Relaxed structures: MgZnO2

One point defect at a time was put into MgZnO2: O vacancy (site 2 of 2); Mg vacancy; Zn vacancy. The perfect cell has 32 atoms. Its lattice was held, and the atoms relaxed.

A neutral O vacancy (site 2 of 2) in MgZnO2 (Cmmm), 32-atom cell, relaxed in PBE (VASP):
{"group": "Imm2", "cell": {"a": 7.887, "b": 13.209, "c": 7.881}, "sites": [["Mg", "4c", 0.181, 0, 0.5011], ["Mg", "4c", 0.1916, 0.5, 0.4918], ["Mg", "8e", 0.1818, 0.2501, 0.502], ["O", "2a", 0, 0, 0.3204], ["O", "2a", 0, 0, 0.684], ["O", "2b", 0, 0.5, 0.329], ["O", "4d", 0, 0.2499, 0.3216], ["O", "4d", 0, 0.2579, 0.6838], ["O", "8e", 0.1833, 0.1257, 0.9995], ["O", "8e", 0.1846, 0.3756, 0.0012], ["Zn", "4d", 0, 0.1254, 0.1817], ["Zn", "4d", 0, 0.1302, 0.8167], ["Zn", "4d", 0, 0.3743, 0.1792], ["Zn", "4d", 0, 0.3946, 0.8117]]}

A neutral Zn vacancy in MgZnO2 (Cmmm), 32-atom cell, spin-polarized, relaxed in PBE (VASP):
{"group": "Imm2", "cell": {"a": 7.887, "b": 13.209, "c": 7.881}, "sites": [["Mg", "8e", 0.181, 0.1275, 0.4985], ["Mg", "8e", 0.1837, 0.3766, 0.5051], ["O", "4c", 0.182, 0, 0.0013], ["O", "4c", 0.2055, 0.5, 0.9647], ["O", "4d", 0, 0.1253, 0.679], ["O", "4d", 0, 0.1276, 0.3166], ["O", "4d", 0, 0.3631, 0.334], ["O", "4d", 0, 0.3759, 0.6847], ["O", "8e", 0.1833, 0.2488, 0.001], ["Zn", "2a", 0, 0, 0.1844], ["Zn", "2a", 0, 0, 0.8195], ["Zn", "2b", 0, 0.5, 0.8385], ["Zn", "4d", 0, 0.2497, 0.8195], ["Zn", "4d", 0, 0.2527, 0.1797]]}
